Cubic Ti6PdSn from first principles

This crystal was modelled from Ti6PdIn (Pm-3) by replacing In by Sn.

The geometry is from r2SCAN (our DFT code, 500 eV cutoff) under symmetry constraints. Values from PBEsol (our DFT code) and the machine-learned potential PET-MAD-S 1.6 follow a separate relaxation.

Computing times, on virtual CPUs of a shared AMD EPYC server
Method | k-points | One run
r2SCAN (our DFT code) | 8×8×8 | 48 s on 1 CPU
PBEsol (our DFT code) | 8×8×8 | 29 s on 1 CPU
SCAN+rVV10 (VASP) | 8×8×8 | not given
r2SCAN+SOC (our DFT code) | 8×8×8 | 2.8 min on 2 CPUs
HISS (our DFT code) | 7×7×7 | 69 s on 8 CPUs
HSE06 (our DFT code) | 7×7×7 | 66 s on 8 CPUs
PET-MAD-S 1.6 | n/a | under 1 s on 1 CPU
One run is the wall time to compute the 8-atom cell from scratch, at fixed geometry with those k-points, plus any analysis of its bands, orbitals and charges, which differs between methods.

The resistivity is only the part that phonons cause in a perfect, ordered crystal, by the Boltzmann equation with harmonic phonons and no thermal expansion. In tests, half of 74 compounds measured 1.1 to 2 times r2SCAN's value, or 1.2 to 2.1 times PBEsol's, in part from their defects. A quarter measured more, carbides often several times as much, and a few about a third less than was computed. With a mean free path under about 3 nm a real metal's resistivity begins to saturate. That is left out, and may be why PBEsol puts titanium's and vanadium's about 25% high. Vanadium's is 60% high in r2SCAN, which makes its coupling too strong.

Property | r2SCAN | PBEsol | PET-MAD-S 1.6
Formation energy (eV/atom) | −0.335 | −0.365 | −0.309
Volume per atom (Å³) | 16.88 | 16.39 | 16.84
Resistivity from phonons at 300 K (mean over directions), in μΩ cm | 112.8 | 73.8 | n/a
Bulk modulus (GPa) | n/a | 135 | 117

It has no band gap in r2SCAN, and the states at the Fermi level are mainly Ti d.

At 0 K, r2SCAN finds no imaginary vibration in a supercell of 64 atoms.

The crystal is cubic (Pm-3). Its primitive cell in POSCAR format:
Ti6PdSn
1.0
5.1308 0 0
0 5.1308 0
0 0 5.1308
Ti Pd Sn
6 1 1
Direct
0.2413 0 0.5
0.7587 0 0.5
0.5 0.2413 0
0.5 0.7587 0
0 0.5 0.2413
0 0.5 0.7587
0 0 0
0.5 0.5 0.5